Relaxed structures: MnPt7

In MnPt7, one Mn atom in 4 was replaced by Mg, Fe or Co. All runs used one cell of 32 atoms, in which the atoms and the lattice relaxed.

Mg substituting for Mn in MnPt7 (I4/mmm), 1 in 4, spin-polarized, relaxed in r2SCAN:
{"group": "I4/mmm", "cell": {"a": 7.86, "c": 15.72}, "sites": [["Mg", "2a", 0, 0, 0], ["Mn", "2b", 0, 0, 0.5], ["Mn", "4d", 0, 0.5, 0.25], ["Pt", "4c", 0, 0.5, 0], ["Pt", "4e", 0, 0, 0.2497], ["Pt", "8f", 0.25, 0.25, 0.25], ["Pt", "8h", 0.2492, 0.2492, 0.5], ["Pt", "16n", 0, 0.2499, 0.3748], ["Pt", "16n", 0, 0.2505, 0.1251]]}

Mg substituting for Mn in MnPt7 (I4/mmm), 1 in 4, spin-polarized, relaxed in PBEsol:
{"group": "I4/mmm", "cell": {"a": 7.809, "c": 15.61}, "sites": [["Mg", "2a", 0, 0, 0], ["Mn", "2b", 0, 0, 0.5], ["Mn", "4d", 0, 0.5, 0.25], ["Pt", "4c", 0, 0.5, 0], ["Pt", "4e", 0, 0, 0.2493], ["Pt", "8f", 0.25, 0.25, 0.25], ["Pt", "8h", 0.2483, 0.2483, 0.5], ["Pt", "16n", 0, 0.2496, 0.3747], ["Pt", "16n", 0, 0.2516, 0.1255]]}

Mg substituting for Mn in MnPt7 (I4/mmm), 1 in 4, spin-polarized, relaxed in HSE06 (doubtful):
{"group": "I4/mmm", "cell": {"a": 7.857, "c": 15.706}, "sites": [["Mg", "2a", 0, 0, 0], ["Mn", "2b", 0, 0, 0.5], ["Mn", "4d", 0, 0.5, 0.25], ["Pt", "4c", 0, 0.5, 0], ["Pt", "4e", 0, 0, 0.25], ["Pt", "8f", 0.25, 0.25, 0.25], ["Pt", "8h", 0.2499, 0.2499, 0.5], ["Pt", "16n", 0, 0.2499, 0.1251], ["Pt", "16n", 0, 0.2503, 0.3748]]}

Fe substituting for Mn in MnPt7 (I4/mmm), 1 in 4, spin-polarized, relaxed in r2SCAN:
{"group": "I4/mmm", "cell": {"a": 7.859, "c": 15.667}, "sites": [["Fe", "2a", 0, 0, 0], ["Mn", "2b", 0, 0, 0.5], ["Mn", "4d", 0, 0.5, 0.25], ["Pt", "4c", 0, 0.5, 0], ["Pt", "4e", 0, 0, 0.2506], ["Pt", "8f", 0.25, 0.25, 0.25], ["Pt", "8h", 0.2488, 0.2488, 0], ["Pt", "16n", 0, 0.2482, 0.1241], ["Pt", "16n", 0, 0.2506, 0.3753]]}

Fe substituting for Mn in MnPt7 (I4/mmm), 1 in 4, spin-polarized, relaxed in PBEsol:
{"group": "I4/mmm", "cell": {"a": 7.805, "c": 15.55}, "sites": [["Fe", "2a", 0, 0, 0], ["Mn", "2b", 0, 0, 0.5], ["Mn", "4d", 0, 0.5, 0.25], ["Pt", "4c", 0, 0.5, 0], ["Pt", "4e", 0, 0, 0.2504], ["Pt", "8f", 0.25, 0.25, 0.25], ["Pt", "8h", 0.2488, 0.2488, 0], ["Pt", "16n", 0, 0.249, 0.1246], ["Pt", "16n", 0, 0.2503, 0.3754]]}

Fe substituting for Mn in MnPt7 (I4/mmm), 1 in 4, spin-polarized, relaxed in HSE06 (doubtful):
{"group": "I4/mmm", "cell": {"a": 7.855, "c": 15.675}, "sites": [["Fe", "2a", 0, 0, 0], ["Mn", "2b", 0, 0, 0.5], ["Mn", "4d", 0, 0.5, 0.25], ["Pt", "4c", 0, 0.5, 0], ["Pt", "4e", 0, 0, 0.2508], ["Pt", "8f", 0.25, 0.25, 0.25], ["Pt", "8h", 0.2483, 0.2483, 0], ["Pt", "16n", 0, 0.2474, 0.1236], ["Pt", "16n", 0, 0.2504, 0.3756]]}

Co substituting for Mn in MnPt7 (I4/mmm), 1 in 4, spin-polarized, relaxed in r2SCAN:
{"group": "I4/mmm", "cell": {"a": 7.853, "c": 15.673}, "sites": [["Co", "2a", 0, 0, 0], ["Mn", "2b", 0, 0, 0.5], ["Mn", "4d", 0, 0.5, 0.25], ["Pt", "4c", 0, 0.5, 0], ["Pt", "4e", 0, 0, 0.2504], ["Pt", "8f", 0.25, 0.25, 0.25], ["Pt", "8h", 0.2487, 0.2487, 0], ["Pt", "16n", 0, 0.2486, 0.1245], ["Pt", "16n", 0, 0.2505, 0.3753]]}

Co substituting for Mn in MnPt7 (I4/mmm), 1 in 4, spin-polarized, relaxed in PBEsol:
{"group": "I4/mmm", "cell": {"a": 7.8, "c": 15.54}, "sites": [["Co", "2a", 0, 0, 0], ["Mn", "2b", 0, 0, 0.5], ["Mn", "4d", 0, 0.5, 0.25], ["Pt", "4c", 0, 0.5, 0], ["Pt", "4e", 0, 0, 0.2502], ["Pt", "8f", 0.25, 0.25, 0.25], ["Pt", "8h", 0.2487, 0.2487, 0], ["Pt", "16n", 0, 0.2489, 0.1245], ["Pt", "16n", 0, 0.2502, 0.3753]]}

Co substituting for Mn in MnPt7 (I4/mmm), 1 in 4, spin-polarized, relaxed in HSE06 (doubtful):
{"group": "I4/mmm", "cell": {"a": 7.852, "c": 15.675}, "sites": [["Co", "2a", 0, 0, 0], ["Mn", "2b", 0, 0, 0.5], ["Mn", "4d", 0, 0.5, 0.25], ["Pt", "4c", 0, 0.5, 0], ["Pt", "4e", 0, 0, 0.2502], ["Pt", "8f", 0.25, 0.25, 0.25], ["Pt", "8h", 0.2489, 0.2489, 0], ["Pt", "16n", 0, 0.2485, 0.1241], ["Pt", "16n", 0, 0.2502, 0.3755]]}
